LaNiIn2 (Cmmm)

The starting structure is that of LaNiGa2 (Cmmm), with Ga replaced by In.

Structure relaxed by PBEsol in the program Quantum ESPRESSO. Relaxed separately: the machine-learned potential PET-OMat-S.

Computing times, on virtual CPUs of a shared server
Method | k-points | One run
PBEsol (Quantum ESPRESSO) | 8×9×8 | 5.6 min on 16 CPUs
PET-OMat-S | n/a | under 1 s on 1 CPU
One run is the wall time to compute the 8-atom cell from scratch, at fixed geometry with those k-points, plus any analysis of its bands, orbitals and charges, which differs between methods.

A machine-learned potential finds that this structure, once disturbed, distorts and gains at least 11 meV per atom. The density of states is a broadened average over interpolated bands, and can be 20% or more from the value at the Fermi level itself. The properties listed below are for a state with no moment on Ni. The k-mesh alone can make changes of about 3% in the density of states, so its trend here is hardly resolved.

data_LaNiIn2
_symmetry_space_group_name_H-M 'Cmmm'
_symmetry_Int_Tables_number 65
_cell_length_a 4.504
_cell_length_b 18.612
_cell_length_c 4.39
_cell_angle_alpha 90
_cell_angle_beta 90
_cell_angle_gamma 90
loop_
_atom_site_label
_atom_site_fract_x
_atom_site_fract_y
_atom_site_fract_z
Ni1 0 0.429 0.5
In1 0 0.5 0
In2 0 0 0.5
In3 0 0.2946 0.5
La1 0 0.1393 0

At 0 K, PET-OMat-S finds it unstable, with imaginary vibration in a supercell of 64 atoms (down to 37i cm⁻¹).

Formation energy (eV/atom): PBEsol gives −0.449, PET-OMat-S gives −0.424
Volume per atom (Å³): PBEsol gives 23.00, PET-OMat-S gives 24.06
Bulk modulus (GPa): PET-OMat-S gives 69
Density of states at E_F (states/eV per atom): PBEsol gives 0.71

It has no band gap in PBEsol, and the states at the Fermi level are mainly La d, In p and Ni d.